Relaxed structures: InGa5AlAs7

In InGa5AlAs7, every As atom was replaced by P or Sb. Each began in the structure of InGa5AlAs7, and the atoms and the lattice relaxed within its symmetry.

InGa5AlAs7 (R3m), relaxed in r2SCAN+SOC:
{"group": "R3m", "cell": {"a": 4.052, "c": 69.571}, "sites": [["Al", "3a", 0, 0, 0.2876], ["As", "3a", 0, 0, 0.0365], ["As", "3a", 0, 0, 0.1769], ["As", "3a", 0, 0, 0.323], ["As", "3a", 0, 0, 0.4635], ["As", "3a", 0, 0, 0.6097], ["As", "3a", 0, 0, 0.75], ["As", "3a", 0, 0, 0.8901], ["Ga", "3a", 0, 0, 0.0013], ["Ga", "3a", 0, 0, 0.1416], ["Ga", "3a", 0, 0, 0.4282], ["Ga", "3a", 0, 0, 0.7147], ["Ga", "3a", 0, 0, 0.8551], ["In", "3a", 0, 0, 0.5718]]}

InGa5AlAs7 (R3m), relaxed in r2SCAN0+SOC:
{"group": "R3m", "cell": {"a": 4.029, "c": 69.258}, "sites": [["Al", "3a", 0, 0, 0.2876], ["As", "3a", 0, 0, 0.0365], ["As", "3a", 0, 0, 0.177], ["As", "3a", 0, 0, 0.323], ["As", "3a", 0, 0, 0.4635], ["As", "3a", 0, 0, 0.6095], ["As", "3a", 0, 0, 0.75], ["As", "3a", 0, 0, 0.8902], ["Ga", "3a", 0, 0, 0.0013], ["Ga", "3a", 0, 0, 0.1417], ["Ga", "3a", 0, 0, 0.4282], ["Ga", "3a", 0, 0, 0.7147], ["Ga", "3a", 0, 0, 0.8551], ["In", "3a", 0, 0, 0.5717]]}

InGa5AlAs7 (R3m), relaxed in HSE06:
{"group": "R3m", "cell": {"a": 4.06, "c": 69.729}, "sites": [["Al", "3a", 0, 0, 0.7124], ["As", "3a", 0, 0, 0.1097], ["As", "3a", 0, 0, 0.25], ["As", "3a", 0, 0, 0.3904], ["As", "3a", 0, 0, 0.5365], ["As", "3a", 0, 0, 0.6771], ["As", "3a", 0, 0, 0.823], ["As", "3a", 0, 0, 0.9635], ["Ga", "3a", 0, 0, 0.1448], ["Ga", "3a", 0, 0, 0.2853], ["Ga", "3a", 0, 0, 0.5718], ["Ga", "3a", 0, 0, 0.8583], ["Ga", "3a", 0, 0, 0.9988], ["In", "3a", 0, 0, 0.4282]]}

InGa5AlP7 (R3m), relaxed in r2SCAN:
{"group": "R3m", "cell": {"a": 3.902, "c": 67.039}, "sites": [["Al", "3a", 0, 0, 0.7121], ["Ga", "3a", 0, 0, 0.1451], ["Ga", "3a", 0, 0, 0.2852], ["Ga", "3a", 0, 0, 0.5719], ["Ga", "3a", 0, 0, 0.8585], ["Ga", "3a", 0, 0, 0.9986], ["In", "3a", 0, 0, 0.4283], ["P", "3a", 0, 0, 0.1101], ["P", "3a", 0, 0, 0.25], ["P", "3a", 0, 0, 0.3902], ["P", "3a", 0, 0, 0.5366], ["P", "3a", 0, 0, 0.6768], ["P", "3a", 0, 0, 0.8232], ["P", "3a", 0, 0, 0.9634]]}

InGa5AlP7 (R3m), relaxed in PBEsol:
{"group": "R3m", "cell": {"a": 3.892, "c": 66.846}, "sites": [["Al", "3a", 0, 0, 0.7122], ["Ga", "3a", 0, 0, 0.1451], ["Ga", "3a", 0, 0, 0.2852], ["Ga", "3a", 0, 0, 0.5719], ["Ga", "3a", 0, 0, 0.8585], ["Ga", "3a", 0, 0, 0.9986], ["In", "3a", 0, 0, 0.4283], ["P", "3a", 0, 0, 0.1101], ["P", "3a", 0, 0, 0.25], ["P", "3a", 0, 0, 0.3903], ["P", "3a", 0, 0, 0.5366], ["P", "3a", 0, 0, 0.6768], ["P", "3a", 0, 0, 0.8232], ["P", "3a", 0, 0, 0.9633]]}

InGa5AlP7 (R3m), relaxed in r2SCAN+SOC:
{"group": "R3m", "cell": {"a": 3.902, "c": 67.032}, "sites": [["Al", "3a", 0, 0, 0.2878], ["Ga", "3a", 0, 0, 0.0014], ["Ga", "3a", 0, 0, 0.1415], ["Ga", "3a", 0, 0, 0.4281], ["Ga", "3a", 0, 0, 0.7148], ["Ga", "3a", 0, 0, 0.8549], ["In", "3a", 0, 0, 0.5717], ["P", "3a", 0, 0, 0.0366], ["P", "3a", 0, 0, 0.1768], ["P", "3a", 0, 0, 0.3232], ["P", "3a", 0, 0, 0.4634], ["P", "3a", 0, 0, 0.6098], ["P", "3a", 0, 0, 0.75], ["P", "3a", 0, 0, 0.8899]]}

InGa5AlP7 (R3m), relaxed in r2SCAN0+SOC:
{"group": "R3m", "cell": {"a": 3.887, "c": 66.812}, "sites": [["Al", "3a", 0, 0, 0.2878], ["Ga", "3a", 0, 0, 0.0014], ["Ga", "3a", 0, 0, 0.1416], ["Ga", "3a", 0, 0, 0.4282], ["Ga", "3a", 0, 0, 0.7148], ["Ga", "3a", 0, 0, 0.8549], ["In", "3a", 0, 0, 0.5717], ["P", "3a", 0, 0, 0.0366], ["P", "3a", 0, 0, 0.1768], ["P", "3a", 0, 0, 0.3232], ["P", "3a", 0, 0, 0.4634], ["P", "3a", 0, 0, 0.6097], ["P", "3a", 0, 0, 0.75], ["P", "3a", 0, 0, 0.89]]}

InGa5AlP7 (R3m), relaxed in HSE06:
{"group": "R3m", "cell": {"a": 3.908, "c": 67.14}, "sites": [["Al", "3a", 0, 0, 0.2878], ["Ga", "3a", 0, 0, 0.0013], ["Ga", "3a", 0, 0, 0.1416], ["Ga", "3a", 0, 0, 0.4281], ["Ga", "3a", 0, 0, 0.7147], ["Ga", "3a", 0, 0, 0.855], ["In", "3a", 0, 0, 0.5718], ["P", "3a", 0, 0, 0.0366], ["P", "3a", 0, 0, 0.1769], ["P", "3a", 0, 0, 0.3231], ["P", "3a", 0, 0, 0.4634], ["P", "3a", 0, 0, 0.6097], ["P", "3a", 0, 0, 0.75], ["P", "3a", 0, 0, 0.8901]]}

InGa5AlSb7 (R3m), relaxed in r2SCAN:
{"group": "R3m", "cell": {"a": 4.386, "c": 75.173}, "sites": [["Al", "3a", 0, 0, 0.7126], ["Ga", "3a", 0, 0, 0.1448], ["Ga", "3a", 0, 0, 0.2853], ["Ga", "3a", 0, 0, 0.5718], ["Ga", "3a", 0, 0, 0.8583], ["Ga", "3a", 0, 0, 0.9987], ["In", "3a", 0, 0, 0.4284], ["Sb", "3a", 0, 0, 0.1096], ["Sb", "3a", 0, 0, 0.2499], ["Sb", "3a", 0, 0, 0.3908], ["Sb", "3a", 0, 0, 0.5364], ["Sb", "3a", 0, 0, 0.677], ["Sb", "3a", 0, 0, 0.8229], ["Sb", "3a", 0, 0, 0.9634]]}

InGa5AlSb7 (R3m), relaxed in PBEsol:
{"group": "R3m", "cell": {"a": 4.371, "c": 74.846}, "sites": [["Al", "3a", 0, 0, 0.7126], ["Ga", "3a", 0, 0, 0.1449], ["Ga", "3a", 0, 0, 0.2853], ["Ga", "3a", 0, 0, 0.5718], ["Ga", "3a", 0, 0, 0.8583], ["Ga", "3a", 0, 0, 0.9988], ["In", "3a", 0, 0, 0.4284], ["Sb", "3a", 0, 0, 0.1096], ["Sb", "3a", 0, 0, 0.2499], ["Sb", "3a", 0, 0, 0.3908], ["Sb", "3a", 0, 0, 0.5364], ["Sb", "3a", 0, 0, 0.6769], ["Sb", "3a", 0, 0, 0.8229], ["Sb", "3a", 0, 0, 0.9634]]}

InGa5AlSb7 (R3m), relaxed in r2SCAN+SOC:
{"group": "R3m", "cell": {"a": 4.386, "c": 75.191}, "sites": [["Al", "3a", 0, 0, 0.7126], ["Ga", "3a", 0, 0, 0.1448], ["Ga", "3a", 0, 0, 0.2853], ["Ga", "3a", 0, 0, 0.5718], ["Ga", "3a", 0, 0, 0.8583], ["Ga", "3a", 0, 0, 0.9987], ["In", "3a", 0, 0, 0.4284], ["Sb", "3a", 0, 0, 0.1096], ["Sb", "3a", 0, 0, 0.2499], ["Sb", "3a", 0, 0, 0.3908], ["Sb", "3a", 0, 0, 0.5365], ["Sb", "3a", 0, 0, 0.677], ["Sb", "3a", 0, 0, 0.8229], ["Sb", "3a", 0, 0, 0.9634]]}

InGa5AlSb7 (R3m), relaxed in r2SCAN0+SOC:
{"group": "R3m", "cell": {"a": 4.352, "c": 74.821}, "sites": [["Al", "3a", 0, 0, 0.2874], ["Ga", "3a", 0, 0, 0.0013], ["Ga", "3a", 0, 0, 0.1418], ["Ga", "3a", 0, 0, 0.4283], ["Ga", "3a", 0, 0, 0.7147], ["Ga", "3a", 0, 0, 0.8552], ["In", "3a", 0, 0, 0.5716], ["Sb", "3a", 0, 0, 0.0366], ["Sb", "3a", 0, 0, 0.1771], ["Sb", "3a", 0, 0, 0.323], ["Sb", "3a", 0, 0, 0.4636], ["Sb", "3a", 0, 0, 0.6091], ["Sb", "3a", 0, 0, 0.7501], ["Sb", "3a", 0, 0, 0.8904]]}

InGa5AlSb7 (R3m), relaxed in HSE06:
{"group": "R3m", "cell": {"a": 4.384, "c": 75.282}, "sites": [["Al", "3a", 0, 0, 0.2874], ["Ga", "3a", 0, 0, 0.0012], ["Ga", "3a", 0, 0, 0.1418], ["Ga", "3a", 0, 0, 0.4282], ["Ga", "3a", 0, 0, 0.7147], ["Ga", "3a", 0, 0, 0.8553], ["In", "3a", 0, 0, 0.5716], ["Sb", "3a", 0, 0, 0.0365], ["Sb", "3a", 0, 0, 0.1771], ["Sb", "3a", 0, 0, 0.3229], ["Sb", "3a", 0, 0, 0.4636], ["Sb", "3a", 0, 0, 0.6091], ["Sb", "3a", 0, 0, 0.75], ["Sb", "3a", 0, 0, 0.8905]]}

InGa5AlP7 (R3m), held on the lattice of InGa5AlAs7, relaxed in r2SCAN:
{"group": "R3m", "cell": {"a": 4.052, "c": 69.576}, "sites": [["Al", "3a", 0, 0, 0.2878], ["Ga", "3a", 0, 0, 0.0014], ["Ga", "3a", 0, 0, 0.1417], ["Ga", "3a", 0, 0, 0.4282], ["Ga", "3a", 0, 0, 0.7148], ["Ga", "3a", 0, 0, 0.8551], ["In", "3a", 0, 0, 0.5714], ["P", "3a", 0, 0, 0.0365], ["P", "3a", 0, 0, 0.1769], ["P", "3a", 0, 0, 0.323], ["P", "3a", 0, 0, 0.4634], ["P", "3a", 0, 0, 0.6097], ["P", "3a", 0, 0, 0.75], ["P", "3a", 0, 0, 0.8902]]}

InGa5AlP7 (R3m), held on the lattice of InGa5AlAs7, relaxed in PBEsol:
{"group": "R3m", "cell": {"a": 4.046, "c": 69.435}, "sites": [["Al", "3a", 0, 0, 0.2877], ["Ga", "3a", 0, 0, 0.0013], ["Ga", "3a", 0, 0, 0.1417], ["Ga", "3a", 0, 0, 0.4282], ["Ga", "3a", 0, 0, 0.7147], ["Ga", "3a", 0, 0, 0.8551], ["In", "3a", 0, 0, 0.5714], ["P", "3a", 0, 0, 0.0365], ["P", "3a", 0, 0, 0.1769], ["P", "3a", 0, 0, 0.323], ["P", "3a", 0, 0, 0.4635], ["P", "3a", 0, 0, 0.6096], ["P", "3a", 0, 0, 0.75], ["P", "3a", 0, 0, 0.8902]]}

InGa5AlP7 (R3m), held on the lattice of InGa5AlAs7, relaxed in r2SCAN+SOC:
{"group": "R3m", "cell": {"a": 4.052, "c": 69.57}, "sites": [["Al", "3a", 0, 0, 0.7123], ["Ga", "3a", 0, 0, 0.1449], ["Ga", "3a", 0, 0, 0.2852], ["Ga", "3a", 0, 0, 0.5718], ["Ga", "3a", 0, 0, 0.8583], ["Ga", "3a", 0, 0, 0.9986], ["In", "3a", 0, 0, 0.4286], ["P", "3a", 0, 0, 0.1098], ["P", "3a", 0, 0, 0.25], ["P", "3a", 0, 0, 0.3903], ["P", "3a", 0, 0, 0.5366], ["P", "3a", 0, 0, 0.677], ["P", "3a", 0, 0, 0.8231], ["P", "3a", 0, 0, 0.9635]]}

InGa5AlP7 (R3m), held on the lattice of InGa5AlAs7, relaxed in r2SCAN0+SOC:
{"group": "R3m", "cell": {"a": 4.03, "c": 69.259}, "sites": [["Al", "3a", 0, 0, 0.2877], ["Ga", "3a", 0, 0, 0.0014], ["Ga", "3a", 0, 0, 0.1417], ["Ga", "3a", 0, 0, 0.4282], ["Ga", "3a", 0, 0, 0.7148], ["Ga", "3a", 0, 0, 0.8552], ["In", "3a", 0, 0, 0.5714], ["P", "3a", 0, 0, 0.0365], ["P", "3a", 0, 0, 0.1769], ["P", "3a", 0, 0, 0.323], ["P", "3a", 0, 0, 0.4635], ["P", "3a", 0, 0, 0.6095], ["P", "3a", 0, 0, 0.75], ["P", "3a", 0, 0, 0.8902]]}

InGa5AlP7 (R3m), held on the lattice of InGa5AlAs7, relaxed in HSE06:
{"group": "R3m", "cell": {"a": 4.06, "c": 69.729}, "sites": [["Al", "3a", 0, 0, 0.2877], ["Ga", "3a", 0, 0, 0.0012], ["Ga", "3a", 0, 0, 0.1417], ["Ga", "3a", 0, 0, 0.4282], ["Ga", "3a", 0, 0, 0.7147], ["Ga", "3a", 0, 0, 0.8552], ["In", "3a", 0, 0, 0.5715], ["P", "3a", 0, 0, 0.0365], ["P", "3a", 0, 0, 0.177], ["P", "3a", 0, 0, 0.3229], ["P", "3a", 0, 0, 0.4635], ["P", "3a", 0, 0, 0.6096], ["P", "3a", 0, 0, 0.75], ["P", "3a", 0, 0, 0.8903]]}
